Relaxed structures: Al2AsSb

In Al2AsSb, a fraction x of the As atoms was replaced by P. Every composition used one cell of 12 atoms with 3 of these sites, and the atoms and the lattice relaxed.

Al2AsSb (Pmm2), relaxed in PBE (GPAW):
{"group": "Pmm2", "cell": {"a": 4.229, "b": 12.732, "c": 5.944}, "sites": [["Al", "1a", 0, 0, 0.9845], ["Al", "1d", 0.5, 0.5, 0.5141], ["Al", "2g", 0, 0.3474, 0.0157], ["Al", "2h", 0.5, 0.1816, 0.4825], ["As", "1b", 0, 0.5, 0.7522], ["As", "2h", 0.5, 0.3455, 0.251], ["Sb", "1c", 0.5, 0, 0.2506], ["Sb", "2g", 0, 0.1781, 0.7501]]}

Al6As2PSb3 (Pmm2), relaxed in PBE (GPAW):
{"group": "Pmm2", "cell": {"a": 4.199, "b": 12.674, "c": 5.893}, "sites": [["Al", "1a", 0, 0, 0.9812], ["Al", "1d", 0.5, 0.5, 0.5274], ["Al", "2g", 0, 0.353, 0.0123], ["Al", "2h", 0.5, 0.1829, 0.4793], ["As", "2h", 0.5, 0.3488, 0.2518], ["P", "1b", 0, 0.5, 0.7534], ["Sb", "1c", 0.5, 0, 0.2502], ["Sb", "2g", 0, 0.1806, 0.7505]]}

Al6As2PSb3 (Pmm2), relaxed in r2SCAN (VASP):
{"group": "Pmm2", "cell": {"a": 4.167, "b": 12.587, "c": 5.849}, "sites": [["Al", "1a", 0, 0, 0.9803], ["Al", "1d", 0.5, 0.5, 0.5271], ["Al", "2g", 0, 0.3533, 0.0134], ["Al", "2h", 0.5, 0.1835, 0.4784], ["As", "2h", 0.5, 0.3492, 0.2519], ["P", "1b", 0, 0.5, 0.7538], ["Sb", "1c", 0.5, 0, 0.2503], ["Sb", "2g", 0, 0.181, 0.7505]]}

Al6AsP2Sb3 (Pmm2), relaxed in PBE (SIESTA):
{"group": "Pmm2", "cell": {"a": 4.192, "b": 12.645, "c": 5.889}, "sites": [["Al", "1a", 0, 0, 0.9794], ["Al", "1d", 0.5, 0.5, 0.5071], ["Al", "2g", 0, 0.3487, 0.0267], ["Al", "2h", 0.5, 0.188, 0.4763], ["As", "1b", 0, 0.5, 0.7527], ["P", "2h", 0.5, 0.3483, 0.2511], ["Sb", "1c", 0.5, 0, 0.2522], ["Sb", "2g", 0, 0.1811, 0.7502]]}

Al2PSb (Pmm2), relaxed in PBEsol (VASP):
{"group": "Pmm2", "cell": {"a": 4.108, "b": 12.447, "c": 5.749}, "sites": [["Al", "1a", 0, 0, 0.9743], ["Al", "1d", 0.5, 0.5, 0.5221], ["Al", "2g", 0, 0.3548, 0.0244], ["Al", "2h", 0.5, 0.1897, 0.4713], ["P", "1b", 0, 0.5, 0.7537], ["P", "2h", 0.5, 0.3524, 0.2518], ["Sb", "1c", 0.5, 0, 0.2528], ["Sb", "2g", 0, 0.1842, 0.7511]]}

Al2PSb (Pmm2), relaxed in PBE (SIESTA):
{"group": "Pmm2", "cell": {"a": 4.163, "b": 12.592, "c": 5.833}, "sites": [["Al", "1a", 0, 0, 0.9762], ["Al", "1d", 0.5, 0.5, 0.5205], ["Al", "2g", 0, 0.3543, 0.0233], ["Al", "2h", 0.5, 0.1893, 0.4729], ["P", "1b", 0, 0.5, 0.754], ["P", "2h", 0.5, 0.3516, 0.2518], ["Sb", "1c", 0.5, 0, 0.252], ["Sb", "2g", 0, 0.1836, 0.7506]]}
